Sc6Ru3Rh2 (Immm)

This crystal was derived from Sc6Ir5 (Immm) by replacing 60% of the Ir by Ru in an ordered pattern, then replacing Ir by Pd, then replacing Pd by Rh.

The geometry is from r2SCAN (our DFT code, 500 eV cutoff) under symmetry constraints. Values from the hybrid HSE06 (our DFT code), PBEsol (GPAW) and the machine-learned potential PET-OMat-S follow a separate relaxation.

Computing times, on virtual CPUs of a shared AMD EPYC server
Method | k-points | One run
r2SCAN (our DFT code) | 7×7×7 | 93 s on 1 CPU
r2SCAN (VASP) | 7×7×7 | not given
PBEsol (GPAW) | 7×7×7 | not given
TM (VASP) | 7×7×7 | not given
r2SCAN+SOC (our DFT code) | 7×7×7 | 82 s on 4 CPUs
HSE06 (our DFT code) | 7×7×7 | 69 s on 12 CPUs
PET-OMat-S | n/a | under 1 s on 1 CPU
PBEsol+DMFT (w2dynamics) | 8×8×8 | not given
One run is the wall time to compute the 11-atom cell from scratch, at fixed geometry with those k-points, plus any analysis of its bands, orbitals and charges, which differs between methods. DMFT's k-points and times are for primitive cells, which can have fewer atoms, and one run covers its bands and all the iterations of its loop.

HSE06 tends to make a metal's bands too wide and its moments too large, so a GGA is often nearer to measurement. The density of states is a broadened average over interpolated bands, and can be 20% or more from the value at the Fermi level itself.

data_Sc6Ru3Rh2
_symmetry_space_group_name_H-M 'Immm'
_symmetry_Int_Tables_number 71
_cell_length_a 4.541
_cell_length_b 6.324
_cell_length_c 13.546
_cell_angle_alpha 90
_cell_angle_beta 90
_cell_angle_gamma 90
loop_
_atom_site_label
_atom_site_fract_x
_atom_site_fract_y
_atom_site_fract_z
Sc1 0 0.2538 0
Sc2 0 0.2476 0.3343
Ru1 0.5 0 0
Rh1 0 0 0.1642
Ru2 0 0.5 0.17

Property | r2SCAN | HSE06 | PBEsol | PET-OMat-S
Formation energy (eV/atom) | −0.704 | −0.828 | −0.628 | −0.627
Volume per atom (Å³) | 17.68 | 17.62 | 17.27 | 17.98
Bulk modulus (GPa) | n/a | n/a | n/a | 114
Density of states within 0.4 eV of E_F (states/eV per atom) | 0.55 | 0.43 | 0.57 | n/a

It has no band gap in r2SCAN. It has none in HSE06 either. Dynamical mean-field theory (PBEsol+DMFT in w2dynamics; U = 4.5 eV and J = 0.67 eV on Rh d; U = 4.7 eV and J = 0.62 eV on Ru d) describes the paramagnet at 600 K. Such results depend on U and J. The paramagnet is a Fermi liquid. It has a mass enhancement of 1.0 and no large unscreened d moment.

At 0 K, PET-OMat-S finds no imaginary vibration in a supercell of 44 atoms.